Relaxed structures: AgCuSn

Films of AgCuSn with (100) faces were cut to different thicknesses. Each has the bulk's composition, and bare surfaces. Indices refer to the conventional cell of the ordered crystal (I4/mmm). On the tetragonal axes of the simpler crystal in which Ag and Sn aren't told apart, (100) is of the type {110}. The in-plane lattice was held at the bulk's, and all atoms relaxed.

The (100) surface of AgCuSn (I4/mmm), 4.1 Å film, relaxed in PBEsol (GPAW):
12
Lattice="12.5981 0 0 0 4.1208 0 0 0 15.0617" pbc="T T F"
Sn 1.728 2.06 5.76
Sn 10.87 2.06 5.76
Cu 0 0 6.312
Cu 6.299 0 7.343
Ag 4.103 2.06 7.341
Ag 8.495 2.06 7.341
Ag 2.196 0 7.721
Ag 10.402 0 7.721
Cu 0 2.06 7.719
Cu 6.299 2.06 8.749
Sn 4.571 0 9.302
Sn 8.027 0 9.302

The (100) surface of AgCuSn (I4/mmm), 8.2 Å film, relaxed in PBEsol (GPAW):
24
Lattice="12.5981 0 0 0 4.1208 0 0 0 19.185" pbc="T T F"
Sn 1.668 2.06 5.968
Sn 10.93 2.06 5.968
Cu 0 0 6.303
Ag 4.334 2.06 7.113
Ag 8.265 2.06 7.113
Cu 6.299 0 7.389
Ag 1.928 0 8.011
Ag 10.67 0 8.011
Cu 0 2.06 8.165
Cu 6.299 2.06 8.962
Sn 4.408 0 9.194
Sn 8.19 0 9.194
Sn 1.891 2.06 9.991
Sn 10.707 2.06 9.991
Cu 0 0 10.223
Cu 6.299 0 11.02
Ag 4.371 2.06 11.174
Ag 8.227 2.06 11.174
Cu 0 2.06 11.796
Ag 1.966 0 12.072
Ag 10.633 0 12.072
Cu 6.299 2.06 12.882
Sn 4.631 0 13.217
Sn 7.967 0 13.217
